Relaxed structures: MgY2Ni

The amount of Al in MgY2Ni was varied, by putting it in place of one Ni atom in cells of 32 and 16 atoms. In each cell the atoms and the lattice relaxed.

MgY2Ni (P4/mmm), relaxed in HSE06:
{"group": "P4/mmm", "cell": {"a": 3.44, "c": 8.015}, "sites": [["Mg", "1c", 0.5, 0.5, 0], ["Ni", "1d", 0.5, 0.5, 0.5], ["Y", "2g", 0, 0, 0.3]]}

Al substituting for Ni in MgY2Ni (P4/mmm), 12.5% Al, relaxed in r2SCAN:
{"group": "I4/mmm", "cell": {"a": 9.856, "c": 15.626}, "sites": [["Al", "2a", 0, 0, 0], ["Mg", "4d", 0, 0.5, 0.25], ["Mg", "4e", 0, 0, 0.2471], ["Mg", "8f", 0.25, 0.25, 0.25], ["Ni", "2b", 0, 0, 0.5], ["Ni", "4c", 0, 0.5, 0], ["Ni", "8h", 0.2364, 0.2364, 0], ["Y", "16n", 0, 0.2466, 0.3981], ["Y", "16n", 0, 0.2601, 0.1056]]}

Al substituting for Ni in MgY2Ni (P4/mmm), 12.5% Al, relaxed in PBEsol:
{"group": "I4/mmm", "cell": {"a": 9.733, "c": 15.498}, "sites": [["Al", "2a", 0, 0, 0], ["Mg", "4d", 0, 0.5, 0.25], ["Mg", "4e", 0, 0, 0.2468], ["Mg", "8f", 0.25, 0.25, 0.25], ["Ni", "2b", 0, 0, 0.5], ["Ni", "4c", 0, 0.5, 0], ["Ni", "8h", 0.235, 0.235, 0], ["Y", "16n", 0, 0.2464, 0.3986], ["Y", "16n", 0, 0.2605, 0.1054]]}

Al substituting for Ni in MgY2Ni (P4/mmm), 12.5% Al, relaxed in r2SCAN+rVV10:
{"group": "I4/mmm", "cell": {"a": 9.821, "c": 15.569}, "sites": [["Al", "2a", 0, 0, 0], ["Mg", "4d", 0, 0.5, 0.25], ["Mg", "4e", 0, 0, 0.247], ["Mg", "8f", 0.25, 0.25, 0.25], ["Ni", "2b", 0, 0, 0.5], ["Ni", "4c", 0, 0.5, 0], ["Ni", "8h", 0.2366, 0.2366, 0], ["Y", "16n", 0, 0.2465, 0.398], ["Y", "16n", 0, 0.2602, 0.1057]]}

Al substituting for Ni in MgY2Ni (P4/mmm), 12.5% Al, relaxed in HSE06:
{"group": "I4/mmm", "cell": {"a": 9.874, "c": 15.63}, "sites": [["Al", "2a", 0, 0, 0], ["Mg", "4d", 0, 0.5, 0.25], ["Mg", "4e", 0, 0, 0.2474], ["Mg", "8f", 0.25, 0.25, 0.25], ["Ni", "2b", 0, 0, 0.5], ["Ni", "4c", 0, 0.5, 0], ["Ni", "8h", 0.2341, 0.2341, 0], ["Y", "16n", 0, 0.2466, 0.3978], ["Y", "16n", 0, 0.2597, 0.1053]]}

Al substituting for Ni in MgY2Ni (P4/mmm), 25% Al, relaxed in r2SCAN:
{"group": "I4/mmm", "cell": {"a": 7.081, "c": 15.27}, "sites": [["Al", "2a", 0, 0, 0], ["Mg", "4d", 0, 0.5, 0.25], ["Mg", "4e", 0, 0, 0.2439], ["Ni", "2b", 0, 0, 0.5], ["Ni", "4c", 0, 0.5, 0], ["Y", "16m", 0.2416, 0.2416, 0.3931]]}

Al substituting for Ni in MgY2Ni (P4/mmm), 25% Al, relaxed in PBEsol:
{"group": "I4/mmm", "cell": {"a": 6.988, "c": 15.152}, "sites": [["Al", "2a", 0, 0, 0], ["Mg", "4d", 0, 0.5, 0.25], ["Mg", "4e", 0, 0, 0.2435], ["Ni", "2b", 0, 0, 0.5], ["Ni", "4c", 0, 0.5, 0], ["Y", "16m", 0.2412, 0.2412, 0.3935]]}

Al substituting for Ni in MgY2Ni (P4/mmm), 25% Al, relaxed in r2SCAN+rVV10:
{"group": "I4/mmm", "cell": {"a": 7.06, "c": 15.199}, "sites": [["Al", "2a", 0, 0, 0], ["Mg", "4d", 0, 0.5, 0.25], ["Mg", "4e", 0, 0, 0.2437], ["Ni", "2b", 0, 0, 0.5], ["Ni", "4c", 0, 0.5, 0], ["Y", "16m", 0.2415, 0.2415, 0.3929]]}

Al substituting for Ni in MgY2Ni (P4/mmm), 25% Al, relaxed in HSE06:
{"group": "I4/mmm", "cell": {"a": 7.092, "c": 15.264}, "sites": [["Al", "2a", 0, 0, 0], ["Mg", "4d", 0, 0.5, 0.25], ["Mg", "4e", 0, 0, 0.2444], ["Ni", "2b", 0, 0, 0.5], ["Ni", "4c", 0, 0.5, 0], ["Y", "16m", 0.2421, 0.2421, 0.3929]]}
